Computed properties of Zr3Ti3Hg2 (R32)

The starting structure is that of Zr3Hg (Pm-3n), with half of the Zr replaced by Ti in one ordered arrangement.

We optimised the atoms and lattice with plane-wave LDA in VASP, keeping the symmetry. For comparison we relaxed it with the machine-learned potential PET-OMat-S.

Computing times, on virtual CPUs of a shared server
Method | k-points | One run
LDA (VASP) | 7×7×7 | 2.1 min on 1 CPU
rSCAN (VASP) | 7×7×7 | 8.8 min on 1 CPU
PET-OMat-S | n/a | under 1 s on 1 CPU
One run is the wall time to compute the 8-atom cell from scratch, at fixed geometry with those k-points, plus any analysis of its bands, orbitals and charges, which differs between methods.

The density of states is a broadened average over interpolated bands, and can be 20% or more from the value at the Fermi level itself.

The crystal is trigonal (R32). Its primitive cell in POSCAR format:
Zr3Ti3Hg2
1.0
0 -3.0589 4.312
-3.7343 -3.0589 -2.156
3.7343 -3.0589 -2.156
Ti Zr Hg
3 3 2
Direct
0.2549 0.7451 0.5
0.5 0.2549 0.7451
0.7451 0.5 0.2549
0.2531 0.7469 0
0 0.2531 0.7469
0.7469 0 0.2531
0.2533 0.2533 0.2533
0.7467 0.7467 0.7467

At 0 K, LDA finds no imaginary vibration at the zone centre.

Formation energy (eV/atom): LDA gives −0.245, PET-OMat-S gives −0.106
Volume per atom (Å³): LDA gives 18.47, PET-OMat-S gives 19.85
Bulk modulus (GPa): PET-OMat-S gives 109
Density of states at E_F (states/eV per atom): LDA gives 0.72
Highest phonon at Γ (cm⁻¹): LDA gives 293, PET-OMat-S gives 267

It has no band gap in LDA, and the states at the Fermi level are mainly Ti d and Zr d. Local-orbital vdW-DF-C09 in the program SIESTA disagrees on the formation energy, giving −0.379 eV/atom.